Relaxed structures: ScAl2B6

One point defect at a time was put into ScAl2B6: B vacancy; Al-on-B antisite. The perfect cell has 54 atoms. Its lattice was held, and the atoms relaxed.

ScAl2B6 (P6/mmm), relaxed in r2SCAN+D3(BJ):
{"group": "P6/mmm", "cell": {"a": 5.245, "c": 3.331}, "sites": [["Al", "2c", "1/3", "2/3", 0], ["B", "6k", 0, 0.3354, 0.5], ["Sc", "1a", 0, 0, 0]]}

A neutral B vacancy in ScAl2B6 (P6/mmm), 54-atom cell, relaxed in r2SCAN:
53
Lattice="2.6327 4.56 -6.7032 2.6327 -4.56 -6.7032 -5.2654 0 -6.7032" pbc="T T T"
Sc 0.057 0 -16.805
B -1.745 -3.03 -15.094
B -0.873 -1.528 -15.092
B 0.888 -1.531 -15.073
B -1.756 0 -15.101
B 1.78 0 -15.082
B -0.873 1.528 -15.092
B 0.888 1.531 -15.073
B -1.745 3.03 -15.094
B 3.515 0 -15.018
Al -2.623 -1.515 -13.4
Sc 0.004 0 -13.419
Al -2.623 1.515 -13.4
Al -0.039 -3.09 -13.33
Al -0.039 3.09 -13.33
B -1.781 -2.942 -11.719
B -0.885 -1.5 -11.741
B 0.887 -1.519 -11.735
B -1.764 0 -11.75
B 1.778 0 -11.729
B 3.511 0 -11.715
B -0.885 1.5 -11.741
B 0.887 1.519 -11.735
B -1.781 2.942 -11.719
Al -0.048 -3.088 -10.129
Al -2.619 -1.51 -10.059
Sc 0.012 0 -10.054
Al -2.619 1.51 -10.059
Al -0.048 3.088 -10.129
Al 2.637 -1.528 -10.049
Al 2.637 1.528 -10.049
B 1.756 -3.036 -8.353
B -0.885 -1.529 -8.393
B 0.885 -1.533 -8.375
B -3.493 0 -8.379
B -1.765 0 -8.429
B 1.771 0 -8.375
B -0.885 1.529 -8.393
B 0.885 1.533 -8.375
B 1.756 3.036 -8.353
Al 0.007 -3.036 -6.715
Sc -0.032 0 -6.703
Al 0.007 3.036 -6.715
Sc -5.208 0 -6.647
B 1.746 -3.021 -5.022
B -0.895 -1.534 -5.026
B 0.869 -1.535 -5.025
B -1.72 0 -5.033
B 1.75 0 -5.028
B -0.895 1.534 -5.026
B 0.869 1.535 -5.025
B 1.746 3.021 -5.022
Sc -0.035 0 -3.356

A neutral B vacancy in ScAl2B6 (P6/mmm), 54-atom cell, relaxed in PBEsol:
53
Lattice="2.628 4.5518 -6.6609 2.628 -4.5518 -6.6609 -5.256 0 -6.6609" pbc="T T T"
Sc 0.053 0 -16.69
B -1.744 -3.026 -15.001
B -0.873 -1.524 -14.996
B 0.883 -1.527 -14.974
B -1.753 0 -15.006
B 1.772 0 -14.98
B -0.873 1.524 -14.996
B 0.883 1.527 -14.974
B -1.744 3.026 -15.001
B 3.507 0 -14.926
Al -0.033 -3.076 -13.261
Al -2.62 -1.511 -13.321
Sc 0.003 0 -13.331
Al -2.62 1.511 -13.321
Al -0.033 3.076 -13.261
B -0.876 -1.5 -11.665
B 0.887 -1.513 -11.66
B -1.762 0 -11.672
B 1.775 0 -11.654
B -0.876 1.5 -11.665
B 0.887 1.513 -11.66
B -1.771 -2.944 -11.646
B 3.509 0 -11.644
B -1.771 2.944 -11.646
Al -0.041 -3.075 -10.049
Al -2.617 -1.508 -9.992
Al 2.63 -1.523 -9.986
Sc 0.011 0 -9.99
Al -2.617 1.508 -9.992
Al 2.63 1.523 -9.986
Al -0.041 3.075 -10.049
B -1.762 0 -8.371
B 1.751 -3.032 -8.304
B -0.885 -1.524 -8.338
B 0.88 -1.529 -8.324
B -3.491 0 -8.333
B 1.763 0 -8.323
B -0.885 1.524 -8.338
B 0.88 1.529 -8.324
B 1.751 3.032 -8.304
Al 0.005 -3.032 -6.669
Sc -0.032 0 -6.661
Al 0.005 3.032 -6.669
Sc -5.202 0 -6.616
B 1.749 -3.022 -4.991
B -0.895 -1.531 -4.995
B 0.869 -1.53 -4.995
B -1.719 0 -5.001
B 1.747 0 -4.997
B -0.895 1.531 -4.995
B 0.869 1.53 -4.995
B 1.749 3.022 -4.991
Sc -0.034 0 -3.336

A neutral B vacancy in ScAl2B6 (P6/mmm), 54-atom cell, relaxed in r2SCAN+D3(BJ):
53
Lattice="2.6225 4.5422 -6.662 2.6225 -4.5422 -6.662 -5.2449 0 -6.662" pbc="T T T"
Sc 0.058 0 -16.703
B -1.738 -3.018 -15.002
B -0.87 -1.522 -15
B 0.884 -1.525 -14.979
B -1.749 0 -15.008
B 1.773 0 -14.989
B -0.87 1.522 -15
B 0.884 1.525 -14.979
B -1.738 3.018 -15.002
B 3.501 0 -14.924
Al -0.038 -3.077 -13.25
Al -2.613 -1.509 -13.318
Sc 0.004 0 -13.335
Al -2.613 1.509 -13.318
Al -0.038 3.077 -13.25
B -0.881 -1.495 -11.668
B 0.884 -1.513 -11.663
B -1.758 0 -11.676
B 1.772 0 -11.656
B -0.881 1.495 -11.668
B 0.884 1.513 -11.663
B -1.771 -2.934 -11.648
B 3.498 0 -11.643
B -1.771 2.934 -11.648
Al -0.046 -3.074 -10.064
Al -0.046 3.074 -10.064
Al -2.609 -1.505 -9.998
Al 2.627 -1.522 -9.988
Sc 0.012 0 -9.992
Al -2.609 1.505 -9.998
Al 2.627 1.522 -9.988
B -1.759 0 -8.378
B 1.749 -3.024 -8.302
B -0.882 -1.523 -8.341
B 0.881 -1.527 -8.323
B -3.48 0 -8.328
B 1.764 0 -8.323
B -0.882 1.523 -8.341
B 0.881 1.527 -8.323
B 1.749 3.024 -8.302
Al 0.007 -3.024 -6.672
Sc -0.034 0 -6.66
Al 0.007 3.024 -6.672
Sc -5.187 0 -6.607
B 1.741 -3.009 -4.991
B -0.893 -1.528 -4.995
B 0.865 -1.53 -4.994
B -1.718 0 -5.002
B 1.743 0 -4.998
B -0.893 1.528 -4.995
B 0.865 1.53 -4.994
B 1.741 3.009 -4.991
Sc -0.036 0 -3.336

A neutral Al-on-B antisite in ScAl2B6 (P6/mmm), 54-atom cell, relaxed in r2SCAN:
54
Lattice="2.6327 4.56 -6.7032 2.6327 -4.56 -6.7032 -5.2654 0 -6.7032" pbc="T T T"
Sc -0.056 0 -16.726
B -1.749 -3.03 -15.097
B -0.885 -1.533 -15.075
B 0.888 -1.525 -15.072
B -1.765 0 -15.073
B 1.767 0 -15.092
B 3.499 0 -15.062
B -0.885 1.533 -15.075
B 0.888 1.525 -15.072
B -1.749 3.03 -15.097
Al 0.049 -2.971 -13.487
Al 0.049 2.971 -13.487
Al -2.63 -1.501 -13.403
Al 2.626 -1.517 -13.385
Sc 0.002 0 -13.401
Sc 5.21 0 -13.423
Al -2.63 1.501 -13.403
Al 2.626 1.517 -13.385
B -1.878 -2.881 -11.735
B -0.908 -1.497 -11.729
B 0.871 -1.538 -11.724
B -1.757 0 -11.74
B 1.749 0 -11.732
B 3.476 0 -11.715
B -0.908 1.497 -11.729
B 0.871 1.538 -11.724
B -1.878 2.881 -11.735
Al -2.639 -1.497 -10.072
Al 2.631 -1.526 -10.066
Sc 0.002 0 -10.066
Al -2.639 1.497 -10.072
Al 2.631 1.526 -10.066
Al 0.048 -2.961 -9.964
Al 0.048 2.961 -9.964
B 1.755 -3.03 -8.387
B -0.876 -1.525 -8.379
B 0.895 -1.522 -8.372
B -3.493 0 -8.36
B -1.759 0 -8.409
B 1.774 0 -8.389
B -0.876 1.525 -8.379
B 0.895 1.522 -8.372
B 1.755 3.03 -8.387
Sc 0.032 0 -6.717
B -1.566 0 -5.05
B 1.696 -3.019 -5.026
B -0.847 -1.54 -5.033
B 0.871 -1.535 -5.032
Al -3.473 0 -5.015
B 1.767 0 -5.03
B -0.847 1.54 -5.033
B 0.871 1.535 -5.032
B 1.696 3.019 -5.026
Sc 0.023 0 -3.348

A neutral Al-on-B antisite in ScAl2B6 (P6/mmm), 54-atom cell, relaxed in PBEsol:
54
Lattice="2.628 4.5518 -6.6609 2.628 -4.5518 -6.6609 -5.256 0 -6.6609" pbc="T T T"
Sc -0.063 0 -16.622
B -1.746 -3.027 -14.997
B -0.883 -1.528 -14.979
B 0.885 -1.521 -14.982
B -1.761 0 -14.976
B 1.761 0 -15.003
B 3.494 0 -14.975
B -0.883 1.528 -14.979
B 0.885 1.521 -14.982
B -1.746 3.027 -14.997
Al 0.051 -2.96 -13.397
Al 0.051 2.96 -13.397
Al -2.627 -1.5 -13.32
Al 2.623 -1.515 -13.305
Sc 0.003 0 -13.318
Sc 5.194 0 -13.34
Al -2.627 1.5 -13.32
Al 2.623 1.515 -13.305
B -1.88 -2.873 -11.66
B -0.901 -1.494 -11.656
B 0.87 -1.533 -11.651
B -1.752 0 -11.665
B 1.742 0 -11.658
B -0.901 1.494 -11.656
B 0.87 1.533 -11.651
B -1.88 2.873 -11.66
B 3.469 0 -11.644
Al -2.634 -1.497 -10.001
Al 2.628 -1.522 -10.001
Sc 0.002 0 -10.001
Al -2.634 1.497 -10.001
Al 2.628 1.522 -10.001
Al 0.052 -2.954 -9.908
Al 0.052 2.954 -9.908
B 1.753 -3.026 -8.335
B -0.874 -1.521 -8.325
B 0.893 -1.518 -8.319
B -3.489 0 -8.301
B -1.754 0 -8.349
B 1.768 0 -8.335
B -0.874 1.521 -8.325
B 0.893 1.518 -8.319
B 1.753 3.026 -8.335
Sc 0.031 0 -6.672
B 1.689 -3.017 -4.995
B -0.844 -1.539 -4.999
B 0.871 -1.529 -5
Al -3.473 0 -4.987
B -1.562 0 -5.011
B 1.765 0 -4.998
B -0.844 1.539 -4.999
B 0.871 1.529 -5
B 1.689 3.017 -4.995
Sc 0.027 0 -3.326

A neutral Al-on-B antisite in ScAl2B6 (P6/mmm), 54-atom cell, relaxed in r2SCAN+D3(BJ):
54
Lattice="2.6225 4.5422 -6.662 2.6225 -4.5422 -6.662 -5.2449 0 -6.662" pbc="T T T"
Sc -0.055 0 -16.624
B -1.742 -3.018 -15.004
B -0.882 -1.527 -14.982
B 0.884 -1.519 -14.98
B -1.759 0 -14.981
B 1.76 0 -15.002
B 3.485 0 -14.97
B -0.882 1.527 -14.982
B 0.884 1.519 -14.98
B -1.742 3.018 -15.004
Al 0.048 -2.958 -13.401
Al 0.048 2.958 -13.401
Al -2.621 -1.495 -13.321
Al 2.616 -1.511 -13.305
Sc 0.003 0 -13.319
Sc 5.19 0 -13.34
Al -2.621 1.495 -13.321
Al 2.616 1.511 -13.305
B -1.869 -2.87 -11.662
B -0.902 -1.492 -11.657
B 0.869 -1.531 -11.652
B -1.751 0 -11.669
B 1.743 0 -11.66
B -0.902 1.492 -11.657
B 0.869 1.531 -11.652
B -1.869 2.87 -11.662
B 3.463 0 -11.644
Al -2.629 -1.491 -10.008
Al 2.622 -1.52 -10.003
Sc 0.002 0 -10.003
Al -2.629 1.491 -10.008
Al 2.622 1.52 -10.003
Al 0.048 -2.949 -9.906
Al 0.048 2.949 -9.906
B -1.752 0 -8.357
B 1.748 -3.018 -8.335
B -0.873 -1.52 -8.327
B 0.892 -1.516 -8.321
B -3.48 0 -8.306
B 1.767 0 -8.337
B -0.873 1.52 -8.327
B 0.892 1.516 -8.321
B 1.748 3.018 -8.335
Sc 0.03 0 -6.675
B 1.69 -3.007 -4.995
B -0.845 -1.535 -5.001
B 0.868 -1.529 -5.001
Al -3.462 0 -4.985
B -1.562 0 -5.017
B 1.76 0 -4.998
B -0.845 1.535 -5.001
B 0.868 1.529 -5.001
B 1.69 3.007 -4.995
Sc 0.022 0 -3.327
